Relaxed structures: Hf4CN2

Films of Hf4CN2 with (100) faces were cut to different thicknesses. Each has the bulk's composition, and bare surfaces. Indices refer to the conventional cell of the ordered crystal (I4/mmm). The in-plane lattice was held at the bulk's, and all atoms relaxed.

Hf4CN2 (I4/mmm), relaxed in LDA:
{"group": "I4/mmm", "cell": {"a": 4.476, "c": 9.088}, "sites": [["C", "2b", 0, 0, 0.5], ["Hf", "4c", 0, 0.5, 0], ["Hf", "4e", 0, 0, 0.2611], ["N", "4d", 0, 0.5, 0.25]]}

The (100) surface of Hf4CN2 (I4/mmm), 4.5 Å film, relaxed in LDA:
14
Lattice="9.0875 0 0 0 4.4756 0 0 0 15.2369" pbc="T T F"
N 2.305 0 6.427
N 6.783 0 6.427
C 0 2.238 6.463
Hf 0 0 6.587
Hf 4.544 0 6.551
Hf 2.164 2.238 6.594
Hf 6.923 2.238 6.594
Hf 2.38 0 8.643
Hf 6.708 0 8.643
Hf 0 2.238 8.686
Hf 4.544 2.238 8.65
C 4.544 0 8.774
N 2.239 2.238 8.81
N 6.849 2.238 8.81

The (100) surface of Hf4CN2 (I4/mmm), 6.7 Å film, relaxed in LDA:
21
Lattice="9.0875 0 0 0 4.4756 0 0 0 17.4737" pbc="T T F"
N 2.297 0 6.425
N 6.791 0 6.425
C 0 2.238 6.411
Hf 0 0 6.552
Hf 4.544 0 6.595
Hf 2.16 2.238 6.618
Hf 6.927 2.238 6.618
Hf 2.32 0 8.737
C 4.544 0 8.737
Hf 6.767 0 8.737
Hf 0 2.238 8.737
N 2.245 2.238 8.737
Hf 4.544 2.238 8.737
N 6.843 2.238 8.737
Hf 0 0 10.922
Hf 4.544 0 10.879
Hf 2.16 2.238 10.856
Hf 6.927 2.238 10.856
N 2.297 0 11.049
N 6.791 0 11.049
C 0 2.238 11.063

The (100) surface of Hf4CN2 (I4/mmm), 8.9 Å film, relaxed in LDA:
28
Lattice="9.0875 0 0 0 4.4756 0 0 0 19.7106" pbc="T T F"
C 0 2.238 6.448
N 2.291 0 6.45
N 6.796 0 6.45
Hf 0 0 6.617
Hf 4.544 0 6.555
Hf 2.159 2.238 6.615
Hf 6.929 2.238 6.615
C 4.544 0 8.693
N 2.271 2.238 8.737
Hf 4.544 2.238 8.7
N 6.816 2.238 8.737
Hf 2.355 0 8.77
Hf 6.733 0 8.77
Hf 0 2.238 8.763
Hf 4.544 0 10.948
Hf 2.189 2.238 10.94
Hf 6.899 2.238 10.94
Hf 0 0 11.01
N 2.272 0 10.973
N 6.815 0 10.973
C 0 2.238 11.018
Hf 2.385 0 13.096
Hf 6.703 0 13.096
Hf 4.544 2.238 13.094
Hf 0 2.238 13.155
C 4.544 0 13.263
N 2.253 2.238 13.26
N 6.835 2.238 13.26

The (100) surface of Hf4CN2 (I4/mmm), 11.2 Å film, relaxed in LDA:
35
Lattice="9.0875 0 0 0 4.4756 0 0 0 21.9475" pbc="T T F"
N 2.298 0 6.441
N 6.789 0 6.441
C 0 2.238 6.444
Hf 0 0 6.594
Hf 4.544 0 6.564
Hf 2.167 2.238 6.608
Hf 6.921 2.238 6.608
C 4.544 0 8.723
Hf 0 2.238 8.738
N 2.264 2.238 8.743
Hf 4.544 2.238 8.723
N 6.824 2.238 8.743
Hf 2.361 0 8.763
Hf 6.727 0 8.763
Hf 0 0 10.974
N 2.268 0 10.974
Hf 4.544 0 10.974
N 6.82 0 10.974
C 0 2.238 10.974
Hf 2.172 2.238 10.974
Hf 6.916 2.238 10.974
Hf 2.361 0 13.185
C 4.544 0 13.224
Hf 6.727 0 13.185
Hf 0 2.238 13.209
N 2.264 2.238 13.204
Hf 4.544 2.238 13.224
N 6.824 2.238 13.204
Hf 2.167 2.238 15.339
Hf 6.921 2.238 15.339
Hf 0 0 15.354
Hf 4.544 0 15.384
N 2.298 0 15.507
N 6.789 0 15.507
C 0 2.238 15.504
